Magnetic moments of Ta2V3Si3 (Ibam)

The starting structure is that of Ta2Mo3Si3 (Ibam), with Mo replaced by V.

VASP relaxed the atoms and the lattice in PBE, with PBE PAW potentials (Si, V_pv, Ta_pv), a 520 eV cutoff, Gaussian smearing of 0.1 eV and 6×6×6 k-points along the computed cell's own vectors. The spins are collinear and spin–orbit coupling is left out, so no moment has an orbital part. An atom's moment is the part within a sphere round it, so the atoms' moments needn't add up to the cell's.

Computing times, on virtual CPUs of a shared server
Method | k-points | Work | Runs | Total CPU time
PBE (VASP) | 6×6×6 | 1 cell of 16 atoms, relaxed | 4 | 3.3 h
A total includes any relaxation, mostly from another method's geometry, and further runs for band edges, spin states, other properties or references, whose cells and meshes can differ.

The PBE formation energy is against the pure elements, each relaxed by the same method, and has no fitted corrections. In a test on known compounds, such values lay typically 0.05 eV per atom from measured enthalpies, and over 0.18 in one case of ten. It doesn't show whether the crystal is stable against other compounds.

The crystal is orthorhombic (Ibam). Its 16-atom cell in JSON:
{"lattice_angstrom": [[-4.8213, 4.8737, 2.4356], [4.8213, -4.8737, 2.4356], [4.8213, 4.8737, -2.4356]], "species": ["Si", "Si", "Si", "Si", "Si", "Si", "V", "V", "V", "V", "V", "V", "Ta", "Ta", "Ta", "Ta"], "fractional": [[0.25, 0.25, 0.0], [0.75, 0.75, 0.0], [0.6607, 0.159, 0.8198], [0.3393, 0.841, 0.1802], [0.1607, 0.3409, 0.5017], [0.8393, 0.659, 0.4983], [0.2803, 0.5728, 0.8531], [0.7197, 0.4272, 0.1469], [0.2197, 0.0728, 0.2926], [0.7803, 0.9272, 0.7074], [0.25, 0.75, 0.5], [0.75, 0.25, 0.5], [0.5826, 0.7248, 0.3074], [0.4174, 0.2752, 0.6926], [0.0826, 0.7752, 0.8578], [0.9174, 0.2248, 0.1422]]}

Spin moments in μB, in the same order of atoms:
PBE: 0.00 0.00 0.00 0.00 0.00 0.00 0.00 0.00 0.00 0.00 0.00 0.00 0.00 0.00 0.00 0.00

Net spin moment of the 16-atom cell: PBE gives 0.00 μB
Formation energy: PBE gives −0.567 eV/atom
Volume: PBE gives 14.31 Å³ per atom

In PBE the state given has no atom with a moment of 0.1 μB or more, and no gap or one of under 0.1 eV. Its spins started with sizes of 2.5 μB on V. The crystal was first relaxed from a start with parallel spins, and two other patterns of signs were then tried at that geometry. Both ended with much the same moments as the first. An order that wasn't tried may lie lower. The relaxation kept the symmetry of the atoms and their starting spins. Any distortions of under 0.02 Å were then averaged out.